Ba2PtNiO6 (Fm-3m)

This crystal was modelled from Sr2PtNiO6 (P-1) by replacing Sr by Ba.

We optimised the atoms and lattice with plane-wave PBEsol in GPAW, keeping the symmetry. We then ran PBEsol+SOC (VASP) on the result. For comparison we relaxed it with the machine-learned potential MACE-MPA-0 and r2SCAN (VASP).

Computing times, on virtual CPUs of a shared Intel Xeon server
Method | k-points | One run
PBEsol (GPAW) | 7×7×7 | 2.9 min on 4 CPUs
PBEsol+SOC (VASP) | 7×7×7 | not given
r2SCAN (VASP) | 7×7×7 | not given
mBEEF (VASP) | 7×7×7 | not given
MACE-MPA-0 | n/a | under 1 s on 1 CPU
One run is the wall time to compute the 10-atom cell from scratch, at fixed geometry with those k-points, plus any analysis of its bands, orbitals and charges, which differs between methods.

PBEsol often misses the gap of magnetic compounds like this one. The density of states is a broadened average over interpolated bands, and can be 20% or more from the value at the Fermi level itself. The spins were started parallel, and another order may lie lower.

The crystal is cubic (Fm-3m). Its primitive cell in fractional coordinates:
a, b, c = 5.647, 5.647, 5.647 Å; α, β, γ = 60°, 60°, 60°
O 0.252 0.748 0.252
O 0.748 0.252 0.748
O 0.252 0.748 0.748
O 0.748 0.252 0.252
O 0.252 0.252 0.748
O 0.748 0.748 0.252
Ni 0 0 0
Ba 0.25 0.25 0.25
Ba 0.75 0.75 0.75
Pt 0.5 0.5 0.5

At 0 K, MACE-MPA-0 finds no imaginary vibration in a supercell of 80 atoms.

Property | PBEsol | PBEsol+SOC | MACE-MPA-0 | r2SCAN
Formation energy (eV/atom) | −1.499 | n/a | n/a | −1.740
Spin moment per atom (μB) | 0.40 | 0.35 | n/a | 0.40
Volume per atom (Å³) | 12.73 | n/a | 13.72 | 13.02
Bulk modulus (GPa) | n/a | n/a | 114 | n/a
Density of states at E_F (states/eV per atom) | 0.77 | 0.79 | n/a | 0.43

It has no band gap in PBEsol, and the states at the Fermi level are mainly Ni d, O p and Pt d. In Quantum ESPRESSO, PBEsol converged to another spin state. The hybrid HSE06 in the program VASP has no result, as it failed a test of convergence.